Relaxed structures: Sr2Nb2O7

Biaxial strain was applied to Sr2Nb2O7 in the (100) plane. Positive strain is tensile. The atoms and the rest of the lattice relaxed, so that the only stress is the imposed one.

Sr2Nb2O7 (Cmc21), -0.5% biaxial strain in the (100) plane, relaxed in r2SCAN (VASP):
{"group": "Cmc2_1", "cell": {"a": 3.976, "b": 26.767, "c": 5.708}, "sites": [["Nb", "4a", 0, 0.0579, 0.529], ["Nb", "4a", 0, 0.1621, 0.9991], ["O", "4a", 0, 0.0075, 0.2775], ["O", "4a", 0, 0.0928, 0.8315], ["O", "4a", 0, 0.1106, 0.3233], ["O", "4a", 0, 0.2003, 0.736], ["O", "4a", 0, 0.2148, 0.212], ["O", "4a", 0, 0.3487, 0.5315], ["O", "4a", 0, 0.4512, 0.0521], ["Sr", "4a", 0, 0.2929, 0.9659], ["Sr", "4a", 0, 0.448, 0.5319]]}

Sr2Nb2O7 (Cmc21), -0.5% biaxial strain in the (100) plane, relaxed in PBEsol (VASP):
{"group": "Cmc2_1", "cell": {"a": 3.963, "b": 26.734, "c": 5.66}, "sites": [["Nb", "4a", 0, 0.057, 0.5277], ["Nb", "4a", 0, 0.1615, 0.0035], ["O", "4a", 0, 0.0068, 0.2714], ["O", "4a", 0, 0.0932, 0.8277], ["O", "4a", 0, 0.1094, 0.3159], ["O", "4a", 0, 0.2012, 0.7406], ["O", "4a", 0, 0.2141, 0.2198], ["O", "4a", 0, 0.349, 0.532], ["O", "4a", 0, 0.4518, 0.0479], ["Sr", "4a", 0, 0.2909, 0.9723], ["Sr", "4a", 0, 0.4475, 0.5311]]}

Sr2Nb2O7 (Cmc21), -1% biaxial strain in the (100) plane, relaxed in r2SCAN (VASP):
{"group": "Cmc2_1", "cell": {"a": 3.988, "b": 26.633, "c": 5.68}, "sites": [["Nb", "4a", 0, 0.0578, 0.5296], ["Nb", "4a", 0, 0.1625, 0.9999], ["O", "4a", 0, 0.0077, 0.2741], ["O", "4a", 0, 0.0928, 0.8326], ["O", "4a", 0, 0.1112, 0.3242], ["O", "4a", 0, 0.2007, 0.7351], ["O", "4a", 0, 0.2153, 0.2134], ["O", "4a", 0, 0.3482, 0.531], ["O", "4a", 0, 0.451, 0.05], ["Sr", "4a", 0, 0.2936, 0.9665], ["Sr", "4a", 0, 0.4477, 0.5334]]}

Sr2Nb2O7 (Cmc21), -1% biaxial strain in the (100) plane, relaxed in PBEsol (VASP):
{"group": "Cmc2_1", "cell": {"a": 3.974, "b": 26.599, "c": 5.632}, "sites": [["Nb", "4a", 0, 0.057, 0.9713], ["Nb", "4a", 0, 0.162, 0.4966], ["O", "4a", 0, 0.0073, 0.2317], ["O", "4a", 0, 0.0929, 0.6695], ["O", "4a", 0, 0.1102, 0.1812], ["O", "4a", 0, 0.2013, 0.762], ["O", "4a", 0, 0.2149, 0.2806], ["O", "4a", 0, 0.3485, 0.9681], ["O", "4a", 0, 0.4516, 0.4531], ["Sr", "4a", 0, 0.2918, 0.5292], ["Sr", "4a", 0, 0.4472, 0.9668]]}

Sr2Nb2O7 (Cmc21), -1.5% biaxial strain in the (100) plane, relaxed in r2SCAN (VASP):
{"group": "Cmc2_1", "cell": {"a": 4.0, "b": 26.498, "c": 5.651}, "sites": [["Nb", "4a", 0, 0.0578, 0.5302], ["Nb", "4a", 0, 0.163, 0.0003], ["O", "4a", 0, 0.0079, 0.271], ["O", "4a", 0, 0.0927, 0.8341], ["O", "4a", 0, 0.1118, 0.3255], ["O", "4a", 0, 0.2011, 0.7339], ["O", "4a", 0, 0.2159, 0.2145], ["O", "4a", 0, 0.3478, 0.5302], ["O", "4a", 0, 0.4508, 0.0484], ["Sr", "4a", 0, 0.2943, 0.9668], ["Sr", "4a", 0, 0.4473, 0.5349]]}

Sr2Nb2O7 (Cmc21), -1.5% biaxial strain in the (100) plane, relaxed in PBEsol (VASP):
{"group": "Cmc2_1", "cell": {"a": 3.985, "b": 26.465, "c": 5.604}, "sites": [["Nb", "4a", 0, 0.0571, 0.5295], ["Nb", "4a", 0, 0.1625, 0.0035], ["O", "4a", 0, 0.0076, 0.2656], ["O", "4a", 0, 0.0927, 0.8328], ["O", "4a", 0, 0.111, 0.321], ["O", "4a", 0, 0.2015, 0.7359], ["O", "4a", 0, 0.2156, 0.2196], ["O", "4a", 0, 0.348, 0.5314], ["O", "4a", 0, 0.4514, 0.0458], ["Sr", "4a", 0, 0.2927, 0.97], ["Sr", "4a", 0, 0.4469, 0.5349]]}

Sr2Nb2O7 (Cmc21), -1.5% biaxial strain in the (100) plane, other dimensions held, relaxed in r2SCAN (VASP):
{"group": "Cmc2_1", "cell": {"a": 3.964, "b": 26.498, "c": 5.651}, "sites": [["Nb", "4a", 0, 0.0581, 0.5303], ["Nb", "4a", 0, 0.1631, 0.9994], ["O", "4a", 0, 0.0078, 0.273], ["O", "4a", 0, 0.0928, 0.8343], ["O", "4a", 0, 0.1121, 0.3261], ["O", "4a", 0, 0.201, 0.7326], ["O", "4a", 0, 0.2162, 0.2126], ["O", "4a", 0, 0.3481, 0.5313], ["O", "4a", 0, 0.4509, 0.0502], ["Sr", "4a", 0, 0.2945, 0.9653], ["Sr", "4a", 0, 0.4477, 0.5348]]}

Sr2Nb2O7 (Cmc21), -1.5% biaxial strain in the (100) plane, other dimensions held, relaxed in PBEsol (VASP):
{"group": "Cmc2_1", "cell": {"a": 3.952, "b": 26.465, "c": 5.604}, "sites": [["Nb", "4a", 0, 0.0574, 0.5295], ["Nb", "4a", 0, 0.1626, 0.0027], ["O", "4a", 0, 0.0075, 0.2673], ["O", "4a", 0, 0.0928, 0.8329], ["O", "4a", 0, 0.1113, 0.3214], ["O", "4a", 0, 0.2014, 0.7347], ["O", "4a", 0, 0.2159, 0.2179], ["O", "4a", 0, 0.3483, 0.5326], ["O", "4a", 0, 0.4515, 0.0474], ["Sr", "4a", 0, 0.2928, 0.9689], ["Sr", "4a", 0, 0.4472, 0.5346]]}
